Relaxed structures: GaAlAs2

The outermost plane of As on both faces of a (11-20) film of GaAlAs2 was replaced by P or Sb. The film has 20 atoms in its cell. They relaxed, at the in-plane lattice that an earlier step gave it.

A (11-20) film of GaAlAs2, about 10 Å thick ({110} on the underlying cubic axes), relaxed in PBE (VASP):
20
Lattice="7.0426 -0.0001 0 -2.3496 6.6426 0 0 0 21.117" pbc="T T F"
As 3.464 2.522 6.279
As -1.228 5.854 6.266
Al 3.256 0.185 6.996
Ga 5.617 3.501 6.957
As 0.117 2.42 8.534
Al 2.471 3.232 8.45
As 2.452 5.725 8.534
Ga -2.232 6.565 8.453
As 3.578 2.434 10.559
Ga -1.094 3.263 10.559
As -1.095 5.77 10.559
Al 1.273 6.576 10.559
As 0.117 2.42 12.583
As 2.452 5.725 12.583
Al 2.471 3.232 12.667
Ga -2.232 6.565 12.664
Al 3.256 0.185 14.121
Ga 5.617 3.501 14.16
As 3.464 2.522 14.838
As -1.228 5.854 14.851

A (11-20) film of GaAlAs2, about 10 Å thick ({110} on the underlying cubic axes), with P for the outermost As, relaxed in PBE (VASP):
20
Lattice="7.0426 -0.0001 0 -2.3496 6.6426 0 0 0 21.6182" pbc="T T F"
P 3.503 2.497 6.687
P -1.194 5.827 6.677
Al 3.214 0.214 7.291
Ga 5.577 3.529 7.259
Al 2.475 3.233 8.695
Ga -2.234 6.562 8.703
As 0.121 2.417 8.772
As 2.451 5.726 8.771
As 3.576 2.437 10.809
Ga -1.087 3.258 10.809
As -1.097 5.771 10.809
Al 1.278 6.573 10.809
As 0.121 2.417 12.846
As 2.451 5.726 12.847
Al 2.475 3.233 12.923
Ga -2.234 6.562 12.915
Al 3.214 0.214 14.327
Ga 5.577 3.529 14.36
P 3.503 2.497 14.932
P -1.194 5.827 14.941

A (11-20) film of GaAlAs2, about 10 Å thick ({110} on the underlying cubic axes), with Sb for the outermost As, relaxed in PBE (VASP):
20
Lattice="7.0426 -0.0001 0 -2.3496 6.6426 0 0 0 21.6182" pbc="T T F"
Sb -1.28 5.889 6.25
Sb 3.406 2.564 6.255
Ga 5.694 3.441 7.129
Al 3.347 0.124 7.17
Al 2.454 3.24 8.707
Ga -2.233 6.571 8.701
As 0.104 2.425 8.81
As 2.453 5.728 8.818
As 3.569 2.439 10.809
Ga -1.118 3.278 10.809
As -1.101 5.775 10.809
Al 1.253 6.592 10.809
As 0.104 2.425 12.808
As 2.453 5.728 12.801
Al 2.454 3.24 12.911
Ga -2.233 6.571 12.917
Al 3.347 0.124 14.449
Ga 5.694 3.441 14.489
Sb 3.406 2.564 15.363
Sb -1.28 5.889 15.368
